Relaxed structures: Ba2CaRuO6

In Ba2CaRuO6, every O atom was replaced by S or Se. Each began in the structure of Ba2CaRuO6, and the atoms and the lattice relaxed within its symmetry.

Ba2CaRuO6 (I4/m), spin-polarized, not the ground state, relaxed in mBEEF (VASP):
{"group": "I4/m", "cell": {"a": 5.923, "c": 8.448}, "sites": [["Ba", "4d", 0, 0.5, 0.25], ["Ca", "2a", 0, 0, 0], ["O", "4e", 0, 0, 0.2723], ["O", "8h", 0.2005, 0.7472, 0.5], ["Ru", "2b", 0, 0, 0.5]]}

Ba2CaRuS6 (I4/m), unstable to distortion according to a learned potential, relaxed in PBEsol (our DFT code):
{"group": "I4/m", "cell": {"a": 6.333, "c": 11.49}, "sites": [["Ba", "4d", 0, 0.5, 0.25], ["Ca", "2a", 0, 0, 0], ["Ru", "2b", 0, 0, 0.5], ["S", "4e", 0, 0, 0.2758], ["S", "8h", 0.1027, 0.6396, 0.5]]}

Ba2CaRuS6 (I4/m), unstable to distortion according to a learned potential, relaxed in mBEEF (VASP):
{"group": "I4/m", "cell": {"a": 6.421, "c": 11.833}, "sites": [["Ba", "4d", 0, 0.5, 0.25], ["Ca", "2a", 0, 0, 0], ["Ru", "2b", 0, 0, 0.5], ["S", "4e", 0, 0, 0.2745], ["S", "8h", 0.0994, 0.6352, 0.5]]}

Ba2CaRuS6 (I4/m), unstable to distortion according to a learned potential, relaxed in HSE06 (our DFT code):
{"group": "I4/m", "cell": {"a": 6.378, "c": 11.729}, "sites": [["Ba", "4d", 0, 0.5, 0.25], ["Ca", "2a", 0, 0, 0], ["Ru", "2b", 0, 0, 0.5], ["S", "4e", 0, 0, 0.2768], ["S", "8h", 0.1015, 0.6346, 0.5]]}

Ba2CaRuSe6 (I4/m), spin-polarized, unstable to distortion according to a learned potential, relaxed in PBEsol (our DFT code):
{"group": "I4/m", "cell": {"a": 6.707, "c": 11.821}, "sites": [["Ba", "4d", 0, 0.5, 0.25], ["Ca", "2a", 0, 0, 0], ["Ru", "2b", 0, 0, 0.5], ["Se", "4e", 0, 0, 0.2736], ["Se", "8h", 0.113, 0.6504, 0.5]]}

Ba2CaRuSe6 (I4/m), spin-polarized, unstable to distortion according to a learned potential, relaxed in mBEEF (VASP):
{"group": "I4/m", "cell": {"a": 6.784, "c": 12.174}, "sites": [["Ba", "4d", 0, 0.5, 0.25], ["Ca", "2a", 0, 0, 0], ["Ru", "2b", 0, 0, 0.5], ["Se", "4e", 0, 0, 0.2719], ["Se", "8h", 0.1078, 0.6473, 0.5]]}
